Relaxed structures: CsI

Films of CsI with (001) faces were cut to different thicknesses. Each has the bulk's composition, and bare surfaces. The in-plane lattice was held at the bulk's, and all atoms relaxed.

The (001) surface of CsI (Fm-3m), 3.8 Å film, relaxed in PBE (VASP):
2
Lattice="5.5583 0 0 0 5.5583 0 0 0 13" pbc="T T F"
I 0 0 6.5
Cs 2.779 2.779 6.5

The (001) surface of CsI (Fm-3m), 7.6 Å film, relaxed in PBE (VASP):
4
Lattice="5.5583 0 0 0 5.5583 0 0 0 16.817" pbc="T T F"
I 0 0 6.447
Cs 2.779 2.779 6.513
Cs 0 0 10.304
I 2.779 2.779 10.37

The (001) surface of CsI (Fm-3m), 11.5 Å film, relaxed in PBEsol (GPAW):
6
Lattice="5.4055 0 0 0 5.4055 0 0 0 20.6339" pbc="T T F"
I 0 0 6.505
Cs 2.703 2.703 6.539
Cs 0 0 10.317
I 2.703 2.703 10.317
I 0 0 14.129
Cs 2.703 2.703 14.095

The (001) surface of CsI (Fm-3m), 11.5 Å film, relaxed in PBE (VASP):
6
Lattice="5.5583 0 0 0 5.5583 0 0 0 20.6339" pbc="T T F"
I 0 0 6.397
Cs 2.779 2.779 6.444
Cs 0 0 10.317
I 2.779 2.779 10.317
I 0 0 14.237
Cs 2.779 2.779 14.19

The (001) surface of CsI (Fm-3m), 15.3 Å film, relaxed in PBE (VASP):
8
Lattice="5.5583 0 0 0 5.5583 0 0 0 24.4509" pbc="T T F"
I 0 0 6.336
Cs 2.779 2.779 6.392
Cs 0 0 10.246
I 2.779 2.779 10.264
I 0 0 14.187
Cs 2.779 2.779 14.205
Cs 0 0 18.059
I 2.779 2.779 18.115
